Orthorhombic RbVOF4 from first principles

The starting structure is that of CsVOF4 (Pnma), with Cs replaced by Rb.

Method
VASP relaxed the atoms and the lattice in PBE+U, with PBE PAW potentials (O, F, V_pv, Rb_sv), a 520 eV cutoff, Gaussian smearing of 0.05 eV, U = 3.25 eV on V d and 4×4×2 k-points along the computed cell's own vectors. r2SCAN was run once at that geometry, with no U, from the same starting spins. The spins are collinear and spin–orbit coupling is left out, so no moment has an orbital part. An atom's moment is the part within a sphere round it, so the atoms' moments needn't add up to the cell's.

Computing times, on virtual CPUs of a shared server
Method | k-points | Work | Runs | Total CPU time
PBE+U (VASP) | 4×4×2 | 1 cell of 28 atoms, relaxed | 4 | 6 h
r2SCAN (VASP) | 4×4×2 | 1 cell of 28 atoms, fixed geometry | 1 | 3.7 h
A total includes any relaxation, mostly from another method's geometry, and further runs for band edges, spin states, other properties or references, whose cells and meshes can differ.

A machine-learned potential finds that the relaxed structure, once disturbed, distorts and gains about 8 meV per atom or more. The PBE+U formation energy is against the pure elements, each relaxed by the same method but with no U on V. It includes the fitted corrections of Wang et al. (2021) that the Materials Project uses: −0.687 eV for each O, −0.462 eV for each F and −1.700 eV for each V. In a test on known compounds, such values lay typically 0.05 eV per atom from measured enthalpies, and over 0.18 in one case of ten. It doesn't show whether the crystal is stable against other compounds.

Structure
The crystal is orthorhombic (Pnma). Its 28-atom cell in fractional coordinates:
a, b, c = 5.542, 6.381, 13.672 Å; α, β, γ = 90°, 90°, 90°
O 0.7492 0.25 0.4267
O 0.2492 0.25 0.0733
O 0.2508 0.75 0.5733
O 0.7508 0.75 0.9267
F 0.0359 0.9665 0.34
F 0.5359 0.5335 0.16
F 0.9641 0.4665 0.66
F 0.4641 0.0335 0.84
F 0.9641 0.0335 0.66
F 0.4641 0.4665 0.84
F 0.0359 0.5335 0.34
F 0.5359 0.9665 0.16
F 0.8551 0.25 0.2343
F 0.3551 0.25 0.2657
F 0.1449 0.75 0.7657
F 0.6449 0.75 0.7343
F 0.2239 0.25 0.4538
F 0.7239 0.25 0.0462
F 0.7761 0.75 0.5462
F 0.2761 0.75 0.9538
V 0.9894 0.25 0.3599
V 0.4894 0.25 0.1401
V 0.0106 0.75 0.6401
V 0.5106 0.75 0.8599
Rb 0.5068 0.75 0.3701
Rb 0.0068 0.75 0.1299
Rb 0.4932 0.25 0.6299
Rb 0.9932 0.25 0.8701

Spin moments in μB, in the same order of atoms:
PBE+U: 0.00 0.00 0.00 0.00 0.00 0.00 0.00 0.00 0.00 0.00 0.00 0.00 0.00 0.00 0.00 0.00 0.00 0.00 0.00 0.00 0.00 0.00 0.00 0.00 0.00 0.00 0.00 0.00
r2SCAN: 0.00 0.00 0.00 0.00 0.00 0.00 0.00 0.00 0.00 0.00 0.00 0.00 0.00 0.00 0.00 0.00 0.00 0.00 0.00 0.00 0.00 0.00 0.00 0.00 0.00 0.00 0.00 0.00

Results
Net spin moment of the 28-atom cell: PBE+U gives 0.00 μB, r2SCAN gives 0.00 μB
Formation energy: PBE+U gives −2.952 eV/atom
Volume: PBE+U gives 17.27 Å³ per atom

In PBE+U the state given has no atom with a moment of 0.1 μB or more, and a gap at the computed k-points. Its spins started with sizes of 3 μB on V. The crystal was first relaxed from a start with parallel spins, and two other patterns of signs were then tried at that geometry. Both ended with much the same moments as the first. An order that wasn't tried may lie lower. The relaxation kept the symmetry of the atoms and their starting spins. Any distortions of under 0.02 Å were then averaged out.